Zr2N2ClBr (Pmm2)

This crystal was built from Ti2N2ClBr (Pmm2; itself made from TiNCl by substitution) by replacing Ti by Zr.

Structure relaxed by PBE+D3(BJ) in the program VASP. Also run on that structure: the hybrid PBEsol0 (PySCF) and r2SCAN (Quantum ESPRESSO). Relaxed separately: the machine-learned potential PET-OMat-S+D3(BJ).

Computing times, on virtual CPUs of a shared server
Method | k-points | One run
PBE+D3(BJ) (VASP) | 8×7×3 | not given
r2SCAN (Quantum ESPRESSO) | 8×7×3 | 3.6 min on 4 CPUs
PBEsol0 (PySCF) | 4×4×2 | not given
PET-OMat-S+D3(BJ) | n/a | under 1 s on 1 CPU
One run is the wall time to compute the 6-atom cell from scratch, at fixed geometry with those k-points, plus any analysis of its bands, orbitals and charges, which differs between methods.

The formation energy's elemental references include the Br2 molecule.

The crystal is orthorhombic (Pmm2). Its primitive cell in fractional coordinates:
a, b, c = 3.565, 4.117, 8.371 Å; α, β, γ = 90°, 90°, 90°
N 0 0 0.9602
N 0.5 0.5 0.0331
Cl 0.5 0.5 0.661
Zr 0.5 0 0.103
Zr 0 0.5 0.8903
Br 0 0 0.3524

Band gap (eV): PBE+D3(BJ) gives 1.83, PBEsol0 gives 3.53, r2SCAN gives 2.25
Formation energy (eV/atom): PBE+D3(BJ) gives −1.835, PET-OMat-S+D3(BJ) gives −1.924
Volume per atom (Å³): PBE+D3(BJ) gives 20.48, PET-OMat-S+D3(BJ) gives 20.41
Bulk modulus (GPa): PBE+D3(BJ) gives 41, PET-OMat-S+D3(BJ) gives 42
Shear modulus (GPa): PBE+D3(BJ) gives 30, PET-OMat-S+D3(BJ) gives 30
Highest TO phonon at Γ (cm⁻¹): PBE+D3(BJ) gives 645, PET-OMat-S+D3(BJ) gives 646

In PBE+D3(BJ) the gap is direct; the valence edge is mainly N p; the conduction edge is mainly Zr d.

At 0 K, PBE+D3(BJ) finds no imaginary vibration at the zone centre.